Relaxed structures: InAl2PAs2

In InAl2PAs2, every In atom was replaced by Ga or Sb. Each began in the structure of InAl2PAs2, and the atoms and the lattice relaxed within its symmetry.

SbAl2PAs2 (Cm), unstable to distortion according to a learned potential, relaxed in PBEsol (VASP):
{"group": "Cm", "cell": {"a": 13.1, "b": 3.948, "c": 6.048, "beta": 107.17}, "sites": [["Al", "2a", 0.1736, 0.5, 0.665], ["Al", "2a", 0.3168, 0, 0.3139], ["As", "2a", 0.0106, 0.5, 0.3218], ["As", "2a", 0.1844, 0, 0.9177], ["P", "2a", 0.3179, 0.5, 0.5191], ["Sb", "2a", 0.4967, 0.5, 0.0126]]}

GaAl2PAs2 (Cm), held on the lattice of InAl2PAs2, relaxed in PBEsol (VASP):
{"group": "Cm", "cell": {"a": 13.446, "b": 4.052, "c": 5.739, "beta": 115.09}, "sites": [["Al", "2a", 0.171, 0.5, 0.6653], ["Al", "2a", 0.3332, 0, 0.3444], ["As", "2a", 0.1674, 0, 0.9178], ["As", "2a", 0.4993, 0, 0.2494], ["Ga", "2a", 0.4955, 0.5, 0.9898], ["P", "2a", 0.3336, 0.5, 0.5831]]}
